Ag2CaI4 (C2/m)

Ag2CaI4 was built from Ag2PbBr4 (C2/m) by replacing Pb by Ca, then replacing Br by I.

Method
Structure relaxed by r2SCAN in the program VASP. Also run on that structure: the hybrid HSE06 (Quantum ESPRESSO). Relaxed separately: PBEsol (VASP).

Computing times, on virtual CPUs of a shared Intel Xeon server
Method | k-points | One run
r2SCAN (VASP) | 7×7×4 | not given
PBEsol (VASP) | 7×7×4 | not given
LAK (VASP) | 7×7×4 | not given
MGGAC (VASP) | 7×7×4 | not given
DD-r2SCANH (VASP) | 4×4×2 | not given
HSE06 (Quantum ESPRESSO) | 4×4×2 | 36 min on 16 CPUs
One run is the wall time to compute the 7-atom cell from scratch, at fixed geometry with those k-points, plus any analysis of its bands, orbitals and charges, which differs between methods. One run of DD-r2SCANH (VASP) leaves out the run for its permittivity.

Spin-orbit coupling is left out of the properties listed below, though the crystal holds I. The formation energy's elemental references include the I2 molecule.

Structure
data_Ag2CaI4
_symmetry_space_group_name_H-M 'C2/m'
_symmetry_Int_Tables_number 12
_cell_length_a 14.554
_cell_length_b 4.628
_cell_length_c 7.987
_cell_angle_alpha 90
_cell_angle_beta 100.52
_cell_angle_gamma 90
loop_
_atom_site_label
_atom_site_fract_x
_atom_site_fract_y
_atom_site_fract_z
I1 0.1274 0 0.3658
I2 0.3741 0 0.1017
Ag1 0.3954 0 0.4524
Ca1 0 0 0

Stability
At 0 K, PBEsol finds a vibration that is very soft or unstable.

Properties
Band gap (eV): r2SCAN gives 2.63, HSE06 gives 3.33, PBEsol gives 2.12
Formation energy (eV/atom): r2SCAN gives −1.082, PBEsol gives −0.952
Volume per atom (Å³): r2SCAN gives 37.78, PBEsol gives 35.62
Bulk modulus (GPa): r2SCAN gives 15, PBEsol gives 15
Harmonic-mean electron mass (m_e): r2SCAN gives 0.328, PBEsol gives 0.270
Mean electronic permittivity: PBEsol gives 4.81

In r2SCAN the gap is direct; the valence edge is mainly I p and Ag d; the conduction edge is mainly Ag s and I s. MGGAC in the program VASP disagrees on the harmonic-mean electron mass, giving 0.428 m_e. The tight-binding model GFN1-xTB has no result, as it relaxes the crystal to another structure.